Relaxed structures: TaWMo2C4

Biaxial strain was applied to TaWMo2C4 in the (0001) plane. Positive strain is tensile. The atoms and the rest of the lattice relaxed, so that the only stress is the imposed one.

TaWMo2C4 (P3m1), relaxed in LDA (GPAW):
{"group": "P3m1", "cell": {"a": 2.901, "c": 11.23}, "sites": [["C", "1b", "1/3", "2/3", 0.1235], ["C", "1b", "1/3", "2/3", 0.3678], ["C", "1b", "1/3", "2/3", 0.6314], ["C", "1b", "1/3", "2/3", 0.8772], ["Mo", "1a", 0, 0, 0.0006], ["Mo", "1a", 0, 0, 0.2479], ["Ta", "1a", 0, 0, 0.4994], ["W", "1a", 0, 0, 0.7522]]}

TaWMo2C4 (P3m1), -1% biaxial strain in the (0001) plane, relaxed in r2SCAN (VASP):
{"group": "P3m1", "cell": {"a": 2.915, "c": 11.412}, "sites": [["C", "1b", "1/3", "2/3", 0.1233], ["C", "1b", "1/3", "2/3", 0.3678], ["C", "1b", "1/3", "2/3", 0.6315], ["C", "1b", "1/3", "2/3", 0.8773], ["Mo", "1a", 0, 0, 0.0005], ["Mo", "1a", 0, 0, 0.248], ["Ta", "1a", 0, 0, 0.4996], ["W", "1a", 0, 0, 0.752]]}

TaWMo2C4 (P3m1), -1% biaxial strain in the (0001) plane, relaxed in PBEsol (Quantum ESPRESSO):
{"group": "P3m1", "cell": {"a": 2.894, "c": 11.361}, "sites": [["C", "1b", "1/3", "2/3", 0.1235], ["C", "1b", "1/3", "2/3", 0.368], ["C", "1b", "1/3", "2/3", 0.6312], ["C", "1b", "1/3", "2/3", 0.8773], ["Mo", "1a", 0, 0, 0.0005], ["Mo", "1a", 0, 0, 0.2479], ["Ta", "1a", 0, 0, 0.4995], ["W", "1a", 0, 0, 0.7521]]}

TaWMo2C4 (P3m1), +1% biaxial strain in the (0001) plane, relaxed in r2SCAN (VASP):
{"group": "P3m1", "cell": {"a": 2.974, "c": 11.329}, "sites": [["C", "1b", "1/3", "2/3", 0.1234], ["C", "1b", "1/3", "2/3", 0.3679], ["C", "1b", "1/3", "2/3", 0.6316], ["C", "1b", "1/3", "2/3", 0.877], ["Mo", "1a", 0, 0, 0.0005], ["Mo", "1a", 0, 0, 0.2481], ["Ta", "1a", 0, 0, 0.4995], ["W", "1a", 0, 0, 0.752]]}

TaWMo2C4 (P3m1), +1% biaxial strain in the (0001) plane, relaxed in PBEsol (Quantum ESPRESSO):
{"group": "P3m1", "cell": {"a": 2.952, "c": 11.272}, "sites": [["C", "1b", "1/3", "2/3", 0.1235], ["C", "1b", "1/3", "2/3", 0.368], ["C", "1b", "1/3", "2/3", 0.6313], ["C", "1b", "1/3", "2/3", 0.8771], ["Mo", "1a", 0, 0, 0.0006], ["Mo", "1a", 0, 0, 0.248], ["Ta", "1a", 0, 0, 0.4994], ["W", "1a", 0, 0, 0.7521]]}

TaWMo2C4 (P3m1), +2% biaxial strain in the (0001) plane, relaxed in r2SCAN (VASP):
{"group": "P3m1", "cell": {"a": 3.003, "c": 11.29}, "sites": [["C", "1b", "1/3", "2/3", 0.1234], ["C", "1b", "1/3", "2/3", 0.368], ["C", "1b", "1/3", "2/3", 0.6316], ["C", "1b", "1/3", "2/3", 0.8769], ["Mo", "1a", 0, 0, 0.0005], ["Mo", "1a", 0, 0, 0.2481], ["Ta", "1a", 0, 0, 0.4995], ["W", "1a", 0, 0, 0.752]]}

TaWMo2C4 (P3m1), +2% biaxial strain in the (0001) plane, relaxed in PBEsol (Quantum ESPRESSO):
{"group": "P3m1", "cell": {"a": 2.982, "c": 11.232}, "sites": [["C", "1b", "1/3", "2/3", 0.1235], ["C", "1b", "1/3", "2/3", 0.368], ["C", "1b", "1/3", "2/3", 0.6314], ["C", "1b", "1/3", "2/3", 0.877], ["Mo", "1a", 0, 0, 0.0006], ["Mo", "1a", 0, 0, 0.248], ["Ta", "1a", 0, 0, 0.4994], ["W", "1a", 0, 0, 0.7521]]}

TaWMo2C4 (P3m1), +2% biaxial strain in the (0001) plane, relaxed in LDA (GPAW):
{"group": "P3m1", "cell": {"a": 2.959, "c": 11.148}, "sites": [["C", "1b", "1/3", "2/3", 0.1235], ["C", "1b", "1/3", "2/3", 0.3679], ["C", "1b", "1/3", "2/3", 0.6315], ["C", "1b", "1/3", "2/3", 0.877], ["Mo", "1a", 0, 0, 0.0006], ["Mo", "1a", 0, 0, 0.2479], ["Ta", "1a", 0, 0, 0.4994], ["W", "1a", 0, 0, 0.7521]]}

TaWMo2C4 (P3m1), +2% biaxial strain in the (0001) plane, other dimensions held, relaxed in r2SCAN (VASP):
{"group": "P3m1", "cell": {"a": 3.003, "c": 11.369}, "sites": [["C", "1b", "1/3", "2/3", 0.1233], ["C", "1b", "1/3", "2/3", 0.3679], ["C", "1b", "1/3", "2/3", 0.6318], ["C", "1b", "1/3", "2/3", 0.8769], ["Mo", "1a", 0, 0, 0.0005], ["Mo", "1a", 0, 0, 0.2481], ["Ta", "1a", 0, 0, 0.4995], ["W", "1a", 0, 0, 0.752]]}

TaWMo2C4 (P3m1), +2% biaxial strain in the (0001) plane, other dimensions held, relaxed in PBEsol (Quantum ESPRESSO):
{"group": "P3m1", "cell": {"a": 2.982, "c": 11.315}, "sites": [["C", "1b", "1/3", "2/3", 0.1235], ["C", "1b", "1/3", "2/3", 0.3679], ["C", "1b", "1/3", "2/3", 0.6315], ["C", "1b", "1/3", "2/3", 0.877], ["Mo", "1a", 0, 0, 0.0005], ["Mo", "1a", 0, 0, 0.248], ["Ta", "1a", 0, 0, 0.4995], ["W", "1a", 0, 0, 0.7521]]}
